Relaxed structures: Hf2Ge

A uniaxial stress strained Hf2Ge along [110]. Positive strain is tensile. The atoms and the rest of the lattice relaxed, so that the only stress is the imposed one.

Hf2Ge (I4/mcm), relaxed in vdW-DF3-opt1 (Quantum ESPRESSO):
{"group": "I4/mcm", "cell": {"a": 6.534, "c": 5.265}, "sites": [["Ge", "4a", 0, 0, 0.25], ["Hf", "8h", 0.1554, 0.3446, 0.5]]}

Hf2Ge (I4/mcm), relaxed in WC (Quantum ESPRESSO):
{"group": "I4/mcm", "cell": {"a": 6.557, "c": 5.265}, "sites": [["Ge", "4a", 0, 0, 0.25], ["Hf", "8h", 0.1556, 0.3444, 0.5]]}

Hf2Ge (I4/mcm), relaxed in r2SCAN+D3(BJ)+SOC (our DFT code):
{"group": "I4/mcm", "cell": {"a": 6.563, "c": 5.267}, "sites": [["Ge", "4a", 0, 0, 0.25], ["Hf", "8h", 0.1554, 0.3446, 0.5]]}

Hf2Ge (I4/mcm), -3% uniaxial strain along [110], relaxed in r2SCAN (our DFT code):
{"group": "Fmmm", "cell": {"a": 5.328, "b": 9.049, "c": 9.41}, "sites": [["Ge", "8f", 0.25, 0.25, 0.25], ["Hf", "8h", 0, 0.1576, 0.5], ["Hf", "8i", 0, 0, 0.1537]]}

Hf2Ge (I4/mcm), -3% uniaxial strain along [110], relaxed in PBEsol (our DFT code):
{"group": "Fmmm", "cell": {"a": 5.297, "b": 8.978, "c": 9.338}, "sites": [["Ge", "8f", 0.25, 0.25, 0.25], ["Hf", "8h", 0, 0.1578, 0.5], ["Hf", "8i", 0, 0, 0.1537]]}

Hf2Ge (I4/mcm), -3% uniaxial strain along [110], relaxed in vdW-DF3-opt1 (Quantum ESPRESSO):
{"group": "Fmmm", "cell": {"a": 5.3, "b": 8.963, "c": 9.327}, "sites": [["Ge", "8f", 0.25, 0.25, 0.25], ["Hf", "8h", 0, 0.1576, 0.5], ["Hf", "8i", 0, 0, 0.1535]]}

Hf2Ge (I4/mcm), -3% uniaxial strain along [110], relaxed in r2SCAN+D3(BJ)+SOC (our DFT code):
{"group": "Fmmm", "cell": {"a": 5.302, "b": 9.003, "c": 9.359}, "sites": [["Ge", "8f", 0.25, 0.25, 0.25], ["Hf", "8h", 0, 0.1576, 0.5], ["Hf", "8i", 0, 0, 0.1537]]}

Hf2Ge (I4/mcm), -3% uniaxial strain along [110], relaxed in HSE06 (our DFT code):
{"group": "Fmmm", "cell": {"a": 5.332, "b": 9.1, "c": 9.432}, "sites": [["Ge", "8f", 0.25, 0.25, 0.25], ["Hf", "8h", 0, 0.1577, 0.5], ["Hf", "8i", 0, 0, 0.1538]]}

Hf2Ge (I4/mcm), -1.5% uniaxial strain along [110], relaxed in r2SCAN (our DFT code):
{"group": "Fmmm", "cell": {"a": 5.311, "b": 9.189, "c": 9.368}, "sites": [["Ge", "8f", 0.25, 0.25, 0.25], ["Hf", "8h", 0, 0.1565, 0.5], ["Hf", "8i", 0, 0, 0.1546]]}

Hf2Ge (I4/mcm), -1.5% uniaxial strain along [110], relaxed in PBEsol (our DFT code):
{"group": "Fmmm", "cell": {"a": 5.278, "b": 9.117, "c": 9.297}, "sites": [["Ge", "8f", 0.25, 0.25, 0.25], ["Hf", "8h", 0, 0.1567, 0.5], ["Hf", "8i", 0, 0, 0.1546]]}

Hf2Ge (I4/mcm), -1.5% uniaxial strain along [110], relaxed in vdW-DF3-opt1 (Quantum ESPRESSO):
{"group": "Fmmm", "cell": {"a": 5.281, "b": 9.102, "c": 9.283}, "sites": [["Ge", "8f", 0.25, 0.25, 0.25], ["Hf", "8h", 0, 0.1565, 0.5], ["Hf", "8i", 0, 0, 0.1545]]}

Hf2Ge (I4/mcm), -1.5% uniaxial strain along [110], relaxed in r2SCAN+D3(BJ)+SOC (our DFT code):
{"group": "Fmmm", "cell": {"a": 5.284, "b": 9.142, "c": 9.319}, "sites": [["Ge", "8f", 0.25, 0.25, 0.25], ["Hf", "8h", 0, 0.1565, 0.5], ["Hf", "8i", 0, 0, 0.1546]]}

Hf2Ge (I4/mcm), -1.5% uniaxial strain along [110], relaxed in HSE06 (our DFT code):
{"group": "Fmmm", "cell": {"a": 5.301, "b": 9.241, "c": 9.406}, "sites": [["Ge", "8f", 0.25, 0.25, 0.25], ["Hf", "8h", 0, 0.1563, 0], ["Hf", "8i", 0, 0, 0.3456]]}

Hf2Ge (I4/mcm), +1.5% uniaxial strain along [110], relaxed in r2SCAN (our DFT code):
{"group": "Fmmm", "cell": {"a": 5.277, "b": 9.293, "c": 9.469}, "sites": [["Ge", "8f", 0.25, 0.25, 0.25], ["Hf", "8h", 0, 0.1563, 0.5], ["Hf", "8i", 0, 0, 0.1543]]}

Hf2Ge (I4/mcm), +1.5% uniaxial strain along [110], relaxed in PBEsol (our DFT code):
{"group": "Fmmm", "cell": {"a": 5.246, "b": 9.218, "c": 9.395}, "sites": [["Ge", "8f", 0.25, 0.25, 0.25], ["Hf", "8h", 0, 0.1565, 0.5], ["Hf", "8i", 0, 0, 0.1544]]}

Hf2Ge (I4/mcm), +1.5% uniaxial strain along [110], relaxed in vdW-DF3-opt1 (Quantum ESPRESSO):
{"group": "Fmmm", "cell": {"a": 5.249, "b": 9.2, "c": 9.379}, "sites": [["Ge", "8f", 0.25, 0.25, 0.25], ["Hf", "8h", 0, 0.1564, 0.5], ["Hf", "8i", 0, 0, 0.1543]]}

Hf2Ge (I4/mcm), +1.5% uniaxial strain along [110], relaxed in r2SCAN+D3(BJ)+SOC (our DFT code):
{"group": "Fmmm", "cell": {"a": 5.25, "b": 9.247, "c": 9.421}, "sites": [["Ge", "8f", 0.25, 0.25, 0.25], ["Hf", "8h", 0, 0.1563, 0.5], ["Hf", "8i", 0, 0, 0.1543]]}

Hf2Ge (I4/mcm), +1.5% uniaxial strain along [110], relaxed in HSE06 (our DFT code):
{"group": "Fmmm", "cell": {"a": 5.252, "b": 9.352, "c": 9.523}, "sites": [["Ge", "8f", 0.25, 0.25, 0.25], ["Hf", "8h", 0, 0.1556, 0.5], ["Hf", "8i", 0, 0, 0.1536]]}

Hf2Ge (I4/mcm), +3% uniaxial strain along [110], relaxed in r2SCAN (our DFT code):
{"group": "Fmmm", "cell": {"a": 5.259, "b": 9.261, "c": 9.609}, "sites": [["Ge", "8f", 0.25, 0.25, 0.25], ["Hf", "8h", 0, 0.1571, 0.5], ["Hf", "8i", 0, 0, 0.1531]]}

Hf2Ge (I4/mcm), +3% uniaxial strain along [110], relaxed in PBEsol (our DFT code):
{"group": "Fmmm", "cell": {"a": 5.229, "b": 9.183, "c": 9.534}, "sites": [["Ge", "8f", 0.25, 0.25, 0.25], ["Hf", "8h", 0, 0.1574, 0.5], ["Hf", "8i", 0, 0, 0.1533]]}

Hf2Ge (I4/mcm), +3% uniaxial strain along [110], relaxed in vdW-DF3-opt1 (Quantum ESPRESSO):
{"group": "Fmmm", "cell": {"a": 5.233, "b": 9.163, "c": 9.518}, "sites": [["Ge", "8f", 0.25, 0.25, 0.25], ["Hf", "8h", 0, 0.1573, 0.5], ["Hf", "8i", 0, 0, 0.1531]]}

Hf2Ge (I4/mcm), +3% uniaxial strain along [110], relaxed in WC (Quantum ESPRESSO):
{"group": "Fmmm", "cell": {"a": 5.231, "b": 9.2, "c": 9.55}, "sites": [["Ge", "8f", 0.25, 0.25, 0.25], ["Hf", "8h", 0, 0.1574, 0.5], ["Hf", "8i", 0, 0, 0.1532]]}

Hf2Ge (I4/mcm), +3% uniaxial strain along [110], relaxed in r2SCAN+D3(BJ)+SOC (our DFT code):
{"group": "Fmmm", "cell": {"a": 5.232, "b": 9.216, "c": 9.56}, "sites": [["Ge", "8f", 0.25, 0.25, 0.25], ["Hf", "8h", 0, 0.1571, 0.5], ["Hf", "8i", 0, 0, 0.1532]]}

Hf2Ge (I4/mcm), +3% uniaxial strain along [110], relaxed in HSE06 (our DFT code):
{"group": "Fmmm", "cell": {"a": 5.237, "b": 9.319, "c": 9.663}, "sites": [["Ge", "8f", 0.25, 0.25, 0.25], ["Hf", "8h", 0, 0.1564, 0.5], ["Hf", "8i", 0, 0, 0.1524]]}

Hf2Ge (I4/mcm), +3% uniaxial strain along [110], other dimensions held, relaxed in r2SCAN (our DFT code):
{"group": "Fmmm", "cell": {"a": 5.294, "b": 9.329, "c": 9.609}, "sites": [["Ge", "8f", 0.25, 0.25, 0.25], ["Hf", "8h", 0, 0.1568, 0.5], ["Hf", "8i", 0, 0, 0.1536]]}

Hf2Ge (I4/mcm), +3% uniaxial strain along [110], other dimensions held, relaxed in PBEsol (our DFT code):
{"group": "Fmmm", "cell": {"a": 5.262, "b": 9.256, "c": 9.534}, "sites": [["Ge", "8f", 0.25, 0.25, 0.25], ["Hf", "8h", 0, 0.1571, 0.5], ["Hf", "8i", 0, 0, 0.1538]]}

Hf2Ge (I4/mcm), +3% uniaxial strain along [110], other dimensions held, relaxed in vdW-DF3-opt1 (Quantum ESPRESSO):
{"group": "Fmmm", "cell": {"a": 5.265, "b": 9.24, "c": 9.518}, "sites": [["Ge", "8f", 0.25, 0.25, 0.25], ["Hf", "8h", 0, 0.1569, 0.5], ["Hf", "8i", 0, 0, 0.1536]]}

Hf2Ge (I4/mcm), +3% uniaxial strain along [110], other dimensions held, relaxed in r2SCAN+D3(BJ)+SOC (our DFT code):
{"group": "Fmmm", "cell": {"a": 5.267, "b": 9.282, "c": 9.56}, "sites": [["Ge", "8f", 0.25, 0.25, 0.25], ["Hf", "8h", 0, 0.1569, 0.5], ["Hf", "8i", 0, 0, 0.1536]]}

Hf2Ge (I4/mcm), +3% uniaxial strain along [110], other dimensions held, relaxed in HSE06 (our DFT code):
{"group": "Fmmm", "cell": {"a": 5.274, "b": 9.382, "c": 9.663}, "sites": [["Ge", "8f", 0.25, 0.25, 0.25], ["Hf", "8h", 0, 0.1562, 0.5], ["Hf", "8i", 0, 0, 0.1529]]}
